Relaxed structures: BaSiO3

Biaxial strain was applied to BaSiO3 in the (11-20) plane. Positive strain is tensile. The atoms and the rest of the lattice relaxed, so that the only stress is the imposed one.

BaSiO3 (R-3m), -1.2% biaxial strain in the (11-20) plane, relaxed in r2SCAN:
{"group": "C2/m", "cell": {"a": 9.5, "b": 5.588, "c": 7.299, "beta": 115.71}, "sites": [["Ba", "2a", 0, 0, 0], ["Ba", "4i", 0.2119, 0, 0.6389], ["O", "2b", 0, 0.5, 0], ["O", "4e", 0.25, 0.25, 0], ["O", "4i", 0.201, 0.5, 0.6761], ["O", "8j", 0.0136, 0.2893, 0.3251], ["Si", "2d", 0, 0.5, 0.5], ["Si", "4i", 0.1193, 0.5, 0.8598]]}

BaSiO3 (R-3m), -1.2% biaxial strain in the (11-20) plane, relaxed in PBEsol:
{"group": "C2/m", "cell": {"a": 9.438, "b": 5.551, "c": 7.283, "beta": 115.59}, "sites": [["Ba", "2a", 0, 0, 0], ["Ba", "4i", 0.2119, 0, 0.6389], ["O", "2b", 0, 0.5, 0], ["O", "4e", 0.25, 0.25, 0], ["O", "4i", 0.2029, 0.5, 0.6762], ["O", "8j", 0.0144, 0.2867, 0.325], ["Si", "2d", 0, 0.5, 0.5], ["Si", "4i", 0.1197, 0.5, 0.8606]]}

BaSiO3 (R-3m), +1.2% biaxial strain in the (11-20) plane, relaxed in r2SCAN:
{"group": "C2/m", "cell": {"a": 9.731, "b": 5.518, "c": 7.476, "beta": 115.71}, "sites": [["Ba", "2a", 0, 0, 0], ["Ba", "4i", 0.2151, 0, 0.6424], ["O", "2b", 0, 0.5, 0], ["O", "4e", 0.25, 0.25, 0], ["O", "4i", 0.1983, 0.5, 0.6738], ["O", "8j", 0.011, 0.287, 0.325], ["Si", "2d", 0, 0.5, 0.5], ["Si", "4i", 0.1197, 0.5, 0.8568]]}

BaSiO3 (R-3m), +1.2% biaxial strain in the (11-20) plane, relaxed in PBEsol:
{"group": "C2/m", "cell": {"a": 9.667, "b": 5.482, "c": 7.46, "beta": 115.59}, "sites": [["Ba", "2a", 0, 0, 0], ["Ba", "4i", 0.215, 0, 0.6422], ["O", "2b", 0, 0.5, 0], ["O", "4e", 0.25, 0.25, 0], ["O", "4i", 0.1999, 0.5, 0.6739], ["O", "8j", 0.0119, 0.2844, 0.3249], ["Si", "2d", 0, 0.5, 0.5], ["Si", "4i", 0.1199, 0.5, 0.8577]]}

BaSiO3 (R-3m), +2.4% biaxial strain in the (11-20) plane, relaxed in r2SCAN:
{"group": "C2/m", "cell": {"a": 9.846, "b": 5.488, "c": 7.564, "beta": 115.71}, "sites": [["Ba", "2a", 0, 0, 0], ["Ba", "4i", 0.2167, 0, 0.6444], ["O", "2b", 0, 0.5, 0], ["O", "4e", 0.25, 0.25, 0], ["O", "4i", 0.1971, 0.5, 0.6727], ["O", "8j", 0.0096, 0.286, 0.325], ["Si", "2d", 0, 0.5, 0.5], ["Si", "4i", 0.1202, 0.5, 0.8551]]}

BaSiO3 (R-3m), +2.4% biaxial strain in the (11-20) plane, relaxed in PBEsol:
{"group": "C2/m", "cell": {"a": 9.782, "b": 5.452, "c": 7.548, "beta": 115.59}, "sites": [["Ba", "2a", 0, 0, 0], ["Ba", "4i", 0.2164, 0, 0.6442], ["O", "2b", 0, 0.5, 0], ["O", "4e", 0.25, 0.25, 0], ["O", "4i", 0.1986, 0.5, 0.6728], ["O", "8j", 0.0105, 0.2834, 0.3249], ["Si", "2d", 0, 0.5, 0.5], ["Si", "4i", 0.1201, 0.5, 0.8561]]}

BaSiO3 (R-3m), +2.4% biaxial strain in the (11-20) plane, other dimensions held, relaxed in r2SCAN:
{"group": "C2/m", "cell": {"a": 9.846, "b": 5.552, "c": 7.564, "beta": 115.71}, "sites": [["Ba", "2a", 0, 0, 0], ["Ba", "4i", 0.2161, 0, 0.6447], ["O", "2b", 0, 0.5, 0], ["O", "4e", 0.25, 0.25, 0], ["O", "4i", 0.1969, 0.5, 0.6732], ["O", "8j", 0.0101, 0.2881, 0.3252], ["Si", "2d", 0, 0.5, 0.5], ["Si", "4i", 0.1196, 0.5, 0.8549]]}

BaSiO3 (R-3m), +2.4% biaxial strain in the (11-20) plane, other dimensions held, relaxed in PBEsol:
{"group": "C2/m", "cell": {"a": 9.782, "b": 5.515, "c": 7.548, "beta": 115.59}, "sites": [["Ba", "2a", 0, 0, 0], ["Ba", "4i", 0.2159, 0, 0.6444], ["O", "2b", 0, 0.5, 0], ["O", "4e", 0.25, 0.25, 0], ["O", "4i", 0.1985, 0.5, 0.6733], ["O", "8j", 0.0109, 0.2855, 0.3251], ["Si", "2d", 0, 0.5, 0.5], ["Si", "4i", 0.1197, 0.5, 0.856]]}
